Crystal record: Lu4SnSiS2 (I-4m2)

This crystal was derived from Y2SiS (I41/amd) by replacing 50% of the Si by Sn in an ordered pattern, then replacing Y by Lu.

PBEsol: plane-wave DFT (our DFT code), gave the structure
HSE06: hybrid DFT (our DFT code), relaxed for itself
SevenNet-0: machine-learned potential, relaxed for itself
r2SCAN: meta-GGA DFT (our DFT code), relaxed for itself

Computing times, on virtual CPUs of a shared AMD EPYC server
Method | k-points | One run
PBEsol (our DFT code) | 9×9×9 | 2 min on 2 CPUs
r2SCAN (our DFT code) | 9×9×9 | 33 s on 4 CPUs
MS-PBEl (VASP) | 9×9×9 | not given
HSE06 (our DFT code) | 7×7×7 | 2.6 min on 16 CPUs
SevenNet-0 | n/a | under 1 s on 1 CPU
One run is the wall time to compute the 8-atom cell from scratch, at fixed geometry with those k-points, plus any analysis of its bands, orbitals and charges, which differs between methods.

The formation energy's elemental references include the S8 molecule. HSE06 tends to make a metal's bands too wide and its moments too large, so a GGA is often nearer to measurement. The density of states is a broadened average over interpolated bands, and can be 20% or more from the value at the Fermi level itself.

The crystal is tetragonal, I-4m2 (No. 119), with a = 5.610 Å, c = 11.128 Å. Its sites are Sn 2d (1/2, 0, 1/4); Si 2b (0, 0, 1/2); S 2a (0, 0, 0), 2c (0, 1/2, 1/4); Lu 4e (0, 0, 0.2490), 4f (0, 1/2, 0.0111).

Property | PBEsol | HSE06 | SevenNet-0 | r2SCAN
Formation energy (eV/atom) | −1.288 | −1.381 | −1.283 | −1.427
Volume per atom (Å³) | 21.89 | 23.17 | 22.82 | 22.82
Bulk modulus (GPa) | n/a | n/a | 84 | 76
Density of states at E_F (states/eV per atom) | 0.23 | 0.12 | n/a | 0.16
Shear modulus (GPa) | n/a | n/a | 24 | 53
Debye temperature from elasticity (K) | n/a | n/a | 203 | 293
Highest phonon at Γ (cm⁻¹) | n/a | n/a | 277 | 304

It has no band gap in PBEsol. It has none in HSE06 either.

At 0 K, r2SCAN finds no imaginary vibration at the zone centre.